Relaxed structures: Fe2CoNi

The amount of Mn in Fe2CoNi was varied, by putting it in place of one Fe atom (next to 8 Co and 4 Fe) in cells of 24 and 12 atoms. In each cell the atoms and the lattice relaxed.

Fe2CoNi (P4/mmm), spin-polarized, relaxed in PBEsol:
{"group": "P4/mmm", "cell": {"a": 2.48, "c": 21.028}, "sites": [["Co", "1d", 0.5, 0.5, 0.5], ["Co", "2h", 0.5, 0.5, 0.3346], ["Fe", "2g", 0, 0, 0.0835], ["Fe", "2g", 0, 0, 0.2508], ["Fe", "2g", 0, 0, 0.4171], ["Ni", "1c", 0.5, 0.5, 0], ["Ni", "2h", 0.5, 0.5, 0.1673]]}

Mn substituting for Fe (next to 8 Co and 4 Fe) in Fe2CoNi (P4/mmm), 16.7% Mn, spin-polarized, relaxed in PBEsol:
12
Lattice="2.4549 0 0 0 2.4549 0 0 0 20.9997" pbc="T T T"
Ni 1.227 1.227 0.013
Fe 0 0 1.788
Ni 1.227 1.227 3.566
Fe 0 0 5.333
Co 1.227 1.227 7.111
Mn 0 0 8.759
Co 1.227 1.227 10.427
Fe 0 0 12.185
Co 1.227 1.227 13.921
Fe 0 0 15.689
Ni 1.227 1.227 17.465
Fe 0 0 19.241
